Relaxed structures: Y2Sc4O9

In Y2Sc4O9, one Sc atom in 8 (site 3 of 4) was replaced by Ti or La. All runs used one cell of 30 atoms, in which the atoms and the lattice relaxed.

Y2Sc4O9 (Cm), relaxed in r2SCAN+rVV10:
{"group": "Cm", "cell": {"a": 13.468, "b": 3.278, "c": 8.17, "beta": 99.45}, "sites": [["O", "2a", 0.0004, 0.5, 0.0067], ["O", "2a", 0.04, 0.5, 0.6774], ["O", "2a", 0.1276, 0, 0.2929], ["O", "2a", 0.1686, 0, 0.9469], ["O", "2a", 0.2128, 0, 0.6108], ["O", "2a", 0.3126, 0.5, 0.3625], ["O", "2a", 0.3212, 0.5, 0.0076], ["O", "2a", 0.3739, 0.5, 0.7083], ["O", "2a", 0.4789, 0, 0.3722], ["Sc", "2a", 0.0251, 0, 0.8214], ["Sc", "2a", 0.1317, 0.5, 0.4985], ["Sc", "2a", 0.2999, 0, 0.8492], ["Sc", "2a", 0.3659, 0, 0.5146], ["Y", "2a", 0.185, 0.5, 0.1335], ["Y", "2a", 0.4564, 0.5, 0.1974]]}

Ti substituting for Sc (site 3 of 4) in Y2Sc4O9 (Cm), 1 in 8, spin-polarized, relaxed in HSE06:
30
Lattice="-0.0001 -6.5662 -0.0004 6.7251 -1.6415 0.0235 -1.4607 3.2836 8.0239" pbc="T T T"
O 4.374 -1.643 0.424
O 4.46 -4.922 0.472
Sc 2.491 -4.928 1.227
Sc 2.465 -1.637 1.203
Ti 6.158 -4.926 1.431
Sc 6.123 -1.638 1.454
O 1.216 -3.284 2.297
O 1.267 0 2.342
O 5.725 -6.546 2.609
O 5.735 -3.303 2.608
O 3.271 -4.914 3.141
O 3.301 -1.652 3.117
Sc 1.062 -4.932 3.909
Sc 1.062 -1.633 3.906
Sc 4.243 -3.288 4.017
Sc 4.233 0.006 4.021
O 1.554 -3.283 5.112
O -0.643 -1.628 5.059
O 1.572 0 5.119
O -0.649 1.628 5.062
O 3.972 -4.925 5.696
O 3.961 -1.641 5.702
Y -0.59 -3.281 6.445
Y -0.618 -0.002 6.487
Y 2.983 -3.283 6.963
Y 2.975 0 6.961
O 0.984 -3.258 7.974
O 5.261 -3.306 8.001
O 0.984 -0.024 7.978
O -1.427 1.664 7.991

Ti substituting for Sc (site 3 of 4) in Y2Sc4O9 (Cm), 1 in 8, spin-polarized, relaxed in PBEsol:
30
Lattice="-0.0001 -6.5352 0.0002 6.6991 -1.6337 0.0258 -1.4525 3.2673 7.99" pbc="T T T"
O 4.357 -1.633 0.43
O 4.451 -4.901 0.49
Sc 2.474 -4.905 1.228
Sc 2.452 -1.63 1.2
Ti 6.149 -4.905 1.413
Sc 6.104 -1.631 1.443
O 1.221 -3.267 2.282
O 1.266 -0.002 2.337
O 5.713 -6.493 2.597
O 5.722 -3.31 2.593
O 3.25 -4.89 3.133
O 3.295 -1.644 3.101
Sc 1.045 -4.91 3.885
Sc 1.046 -1.626 3.882
Sc 4.224 -3.275 4.008
Sc 4.212 0.008 4.012
O -0.647 -1.62 5.028
O -0.655 1.619 5.032
O 1.543 -3.268 5.096
O 1.562 0 5.104
O 3.955 -4.901 5.675
O 3.943 -1.635 5.678
Y -0.581 -3.266 6.418
Y -0.609 -0.003 6.47
Y 2.97 -3.267 6.931
Y 2.967 -0.001 6.93
O 0.985 -3.24 7.943
O 0.994 -0.028 7.947
O 5.251 -3.286 7.979
O -1.412 1.652 7.965

Ti substituting for Sc (site 3 of 4) in Y2Sc4O9 (Cm), 1 in 8, spin-polarized, relaxed in r2SCAN:
30
Lattice="-0.0002 -6.5743 -0.0002 6.7352 -1.6434 0.0286 -1.4569 3.2874 8.0353" pbc="T T T"
O 4.379 -1.644 0.434
O 4.472 -4.929 0.486
Sc 2.491 -4.935 1.234
Sc 2.466 -1.639 1.208
Ti 6.17 -4.934 1.437
Sc 6.134 -1.64 1.457
O 1.218 -3.288 2.3
O 1.271 0 2.348
O 5.733 -6.55 2.616
O 5.744 -3.311 2.613
O 3.273 -4.919 3.149
O 3.305 -1.655 3.124
Sc 1.062 -4.939 3.91
Sc 1.063 -1.635 3.908
Sc 4.249 -3.293 4.028
Sc 4.238 0.006 4.034
O 1.562 -3.287 5.121
O -0.641 -1.628 5.061
O 1.581 0 5.129
O -0.648 1.629 5.064
O 3.983 -4.931 5.706
O 3.971 -1.643 5.712
Y -0.58 -3.285 6.454
Y -0.611 -0.002 6.503
Y 2.993 -3.287 6.974
Y 2.987 0 6.974
O 0.993 -3.26 7.988
O 5.278 -3.313 8.02
O 0.996 -0.026 7.993
O -1.419 1.67 8.004

Ti substituting for Sc (site 3 of 4) in Y2Sc4O9 (Cm), 1 in 8, spin-polarized, relaxed in r2SCAN+rVV10:
30
Lattice="0.0001 -6.5602 -0.0003 6.7089 -1.6401 0.0307 -1.4487 3.2805 8.0206" pbc="T T T"
O 4.362 -1.641 0.437
O 4.453 -4.919 0.489
Sc 2.476 -4.924 1.232
Sc 2.45 -1.636 1.205
Ti 6.147 -4.923 1.435
Sc 6.109 -1.637 1.458
O 1.219 -3.282 2.296
O 1.27 0.001 2.343
O 5.715 -6.534 2.617
O 5.726 -3.306 2.615
O 3.259 -4.909 3.144
O 3.289 -1.651 3.118
Sc 1.057 -4.928 3.898
Sc 1.06 -1.632 3.896
Sc 4.227 -3.286 4.027
Sc 4.215 0.006 4.032
O 1.563 -3.28 5.111
O -0.639 -1.625 5.051
O 1.58 0 5.12
O -0.646 1.626 5.054
O 3.968 -4.921 5.696
O 3.957 -1.64 5.701
Y -0.573 -3.278 6.441
Y -0.602 -0.002 6.488
Y 2.985 -3.28 6.963
Y 2.979 0 6.962
O 0.992 -3.253 7.972
O 5.265 -3.305 8.012
O 0.995 -0.027 7.977
O -1.406 1.665 7.994

La substituting for Sc (site 3 of 4) in Y2Sc4O9 (Cm), 1 in 8, relaxed in HSE06:
30
Lattice="-0.0473 -6.8191 0.3859 6.7932 -1.659 0.0244 -1.5693 2.926 8.0194" pbc="T T T"
O 2.248 -3.281 0.292
O 4.203 -5.063 0.409
O 4.463 -1.662 0.458
Sc 2.628 -1.516 1.273
Sc 6.335 -1.688 1.36
Sc 2.471 -5.04 1.543
La 6.076 -5.097 1.734
O 1.53 0.234 2.267
O 1.32 -3.755 2.919
O 6.155 -3.068 2.92
O 5.838 -7.012 3.046
O 3.925 -5 3.164
O 3.357 -1.672 3.236
Sc 4.268 0.059 3.904
Sc 4.423 -3.249 4.087
Sc 0.744 -5.501 4.286
Sc 1.005 -2.201 4.321
O -0.901 1.168 5.096
O -0.815 -2.224 5.306
O 1.282 -0.428 5.327
O 1.229 -3.884 5.545
O 3.812 -2.335 5.908
O 3.729 -5.723 6.025
Y -0.76 -0.422 6.603
Y -0.802 -3.872 6.777
Y 2.826 -0.485 7.006
Y 2.793 -3.955 7.159
O 5.102 -0.348 7.972
O 5.158 -3.977 8.231
O 0.801 -3.945 8.296

La substituting for Sc (site 3 of 4) in Y2Sc4O9 (Cm), 1 in 8, relaxed in PBEsol:
30
Lattice="-0.0376 -6.8055 0.3482 6.7192 -1.6644 0.031 -1.5371 2.9654 8.0004" pbc="T T T"
O 2.238 -3.287 0.259
O 4.169 -5.064 0.394
O 4.412 -1.664 0.468
Sc 2.579 -1.533 1.269
Sc 6.278 -1.686 1.362
Sc 2.45 -5.043 1.508
La 6.026 -5.086 1.72
O 1.524 0.231 2.28
O 1.332 -3.737 2.882
O 6.094 -3.067 2.909
O 5.778 -7.009 3.013
O 3.891 -5.001 3.13
O 3.288 -1.683 3.235
Sc 4.199 0.052 3.907
Sc 4.369 -3.259 4.07
Sc 0.766 -5.459 4.244
Sc 1.041 -2.153 4.28
O -0.884 1.209 5.08
O -0.783 -2.172 5.275
O 1.296 -0.372 5.291
O 1.247 -3.833 5.501
O 3.776 -2.274 5.876
O 3.712 -5.656 5.975
Y -0.738 -0.386 6.565
Y -0.769 -3.825 6.717
Y 2.805 -0.437 6.994
Y 2.791 -3.906 7.126
O 5.066 -0.312 7.955
O 5.127 -3.924 8.187
O 0.809 -3.894 8.251

La substituting for Sc (site 3 of 4) in Y2Sc4O9 (Cm), 1 in 8, relaxed in r2SCAN:
30
Lattice="-0.0408 -6.8354 0.3707 6.7822 -1.669 0.0308 -1.5569 2.9535 8.0405" pbc="T T T"
O 2.252 -3.296 0.276
O 4.202 -5.082 0.409
O 4.454 -1.67 0.475
Sc 2.611 -1.531 1.279
Sc 6.329 -1.692 1.371
Sc 2.472 -5.059 1.536
La 6.077 -5.106 1.738
O 1.532 0.234 2.28
O 1.336 -3.754 2.909
O 6.146 -3.07 2.929
O 5.831 -7.034 3.047
O 3.917 -5.017 3.168
O 3.328 -1.684 3.256
Sc 4.248 0.054 3.923
Sc 4.414 -3.265 4.099
Sc 0.761 -5.505 4.286
Sc 1.04 -2.188 4.317
O -0.895 1.185 5.106
O -0.796 -2.213 5.306
O 1.3 -0.401 5.326
O 1.252 -3.876 5.543
O 3.811 -2.317 5.919
O 3.74 -5.714 6.03
Y -0.75 -0.412 6.61
Y -0.784 -3.866 6.774
Y 2.828 -0.466 7.031
Y 2.808 -3.949 7.175
O 5.106 -0.332 7.996
O 5.166 -3.966 8.239
O 0.812 -3.94 8.307

La substituting for Sc (site 3 of 4) in Y2Sc4O9 (Cm), 1 in 8, relaxed in r2SCAN+rVV10:
30
Lattice="-0.0342 -6.8198 0.3498 6.7435 -1.6712 0.0358 -1.5384 2.9721 8.0292" pbc="T T T"
O 2.25 -3.293 0.256
O 4.181 -5.076 0.399
O 4.429 -1.668 0.483
Sc 2.586 -1.539 1.279
Sc 6.299 -1.689 1.375
Sc 2.455 -5.053 1.512
La 6.043 -5.095 1.734
O 1.527 0.227 2.285
O 1.341 -3.736 2.882
O 6.111 -3.065 2.925
O 5.798 -7.025 3.031
O 3.893 -5.014 3.153
O 3.289 -1.692 3.259
Sc 4.213 0.047 3.929
Sc 4.386 -3.269 4.096
Sc 0.776 -5.477 4.263
Sc 1.063 -2.158 4.289
O -0.883 1.206 5.099
O -0.776 -2.183 5.289
O 1.315 -0.369 5.302
O 1.27 -3.845 5.514
O 3.796 -2.281 5.902
O 3.736 -5.669 6.003
Y -0.736 -0.392 6.592
Y -0.762 -3.836 6.742
Y 2.82 -0.438 7.023
Y 2.808 -3.917 7.156
O 5.091 -0.314 7.989
O 5.163 -3.931 8.22
O 0.818 -3.911 8.279
